Tetragonal MoCo2Ti from first principles

MoCo2Ti was derived from MoCo2Ni (I4/mmm) by replacing Ni by Ti.

We optimised the atoms and lattice with plane-wave PBEsol in VASP, keeping the symmetry. For comparison we relaxed it with the machine-learned potential MACE-MPA-0.

Computing times, on virtual CPUs of a shared Intel Xeon server
Method | k-points | One run
PBEsol (VASP) | 15×15×15 | 2.9 min on 1 CPU
r2SCAN (VASP) | 15×15×15 | 8.7 min on 2 CPUs
RPA@r2SCAN (VASP) | n/a | 57 min on 16 CPUs
MACE-MPA-0 | n/a | under 1 s on 1 CPU
One run is the wall time to compute the 4-atom cell from scratch, at fixed geometry with those k-points, plus any analysis of its bands, orbitals and charges, which differs between methods. The RPA's time for a cell covers about twenty starts of its program, on the primitive cell and several k-meshes, which count as one run.

The properties listed below are for a state with no moment on Co. The Fermi velocity is from interpolated bands, which at times puts it 10 to 20% too low. The density of states is a broadened average over interpolated bands, and can be 20% or more from the value at the Fermi level itself.

data_MoCo2Ti
_symmetry_space_group_name_H-M 'I4/mmm'
_symmetry_Int_Tables_number 139
_cell_length_a 3.772
_cell_length_b 3.772
_cell_length_c 7.013
_cell_angle_alpha 90
_cell_angle_beta 90
_cell_angle_gamma 90
loop_
_atom_site_label
_atom_site_fract_x
_atom_site_fract_y
_atom_site_fract_z
Co1 0 0.5 0.25
Ti1 0 0 0.5
Mo1 0 0 0

Property | PBEsol | MACE-MPA-0
Formation energy (eV/atom) | −0.126 | −0.128
Volume per atom (Å³) | 12.47 | 13.06
Bulk modulus (GPa) | n/a | 192
Density of states at E_F (states/eV per atom) | 1.12 | n/a
Mean Fermi velocity (10⁵ m/s) | 3.3 | n/a

It has no band gap in PBEsol, and the states at the Fermi level are mainly Co d, Mo d and Ti d. The force field EAM has no result, as it relaxes the crystal to another structure.

At 0 K, MACE-MPA-0 finds no imaginary vibration in a supercell of 32 atoms. The RPA's numerical error is about 5 meV per atom in a crystal with a clear gap and 15 in one without, or at times three times that, so it doesn't resolve smaller differences. Its formation energies count from magnetic elements whose own energies can be 0.1 to 0.2 eV per atom off. In RPA@r2SCAN (VASP), at the PBEsol geometry and so with some strain energy, this crystal's formation energy from the elements is 0.012 eV/atom.